Relaxed structures: GaP

One point defect at a time was put into GaP: P vacancy; Ga-on-P antisite; Ga vacancy. The perfect cell has 32 atoms. Its lattice was held, and the atoms relaxed.

A neutral P vacancy in GaP (F-43m), 32-atom cell, spin-polarized, relaxed in r2SCAN:
{"group": "I-43m", "cell": {"a": 10.903}, "sites": [["Ga", "8c", 0.1169, 0.1169, 0.8831], ["Ga", "24g", 0.1254, 0.3739, 0.6261], ["P", "6b", 0, 0, 0.5], ["P", "24g", 0.0003, 0.2476, 0.2476]]}

A neutral Ga-on-P antisite in GaP (F-43m), 32-atom cell, spin-polarized, relaxed in r2SCAN:
{"group": "I-43m", "cell": {"a": 10.903}, "sites": [["Ga", "2a", 0, 0, 0], ["Ga", "8c", 0.1283, 0.1283, 0.8717], ["Ga", "24g", 0.1241, 0.1241, 0.3745], ["P", "6b", 0, 0, 0.5], ["P", "24g", 0.0002, 0.2513, 0.7487]]}

A neutral Ga vacancy in GaP (F-43m), 32-atom cell, spin-polarized, relaxed in r2SCAN:
{"group": "I-43m", "cell": {"a": 10.903}, "sites": [["Ga", "6b", 0, 0, 0.5], ["Ga", "24g", 0.0007, 0.2476, 0.2476], ["P", "8c", 0.1213, 0.1213, 0.1213], ["P", "24g", 0.1253, 0.3745, 0.3745]]}
